Relaxed structures: MnO2

In MnO2, the spins of the Mn atoms were started parallel, alternating in sign from one plane of Mn to the next, or absent. The atoms, the lattice and the sizes of the moments relaxed in each state.

MnO2 (Pa-3), spins ferromagnetic, relaxed in PBEsol (VASP):
{"group": "Pa-3", "cell": {"a": 4.671}, "sites": [["Mn", "4a", 0, 0, 0], ["O", "8c", 0.1567, 0.6567, 0.8433]]}

MnO2 (started in Pa-3), spins alternating (001) planes, relaxed in PBEsol (VASP):
{"group": "Pbca", "cell": {"a": 4.634, "b": 4.653, "c": 4.635}, "sites": [["Mn", "4a", 0, 0, 0], ["O", "8c", 0.1531, 0.6567, 0.8468]]}

MnO2 (Pa-3), no spin, relaxed in PBEsol (VASP):
{"group": "Pa-3", "cell": {"a": 4.58}, "sites": [["Mn", "4a", 0, 0, 0], ["O", "8c", 0.1486, 0.6486, 0.8514]]}
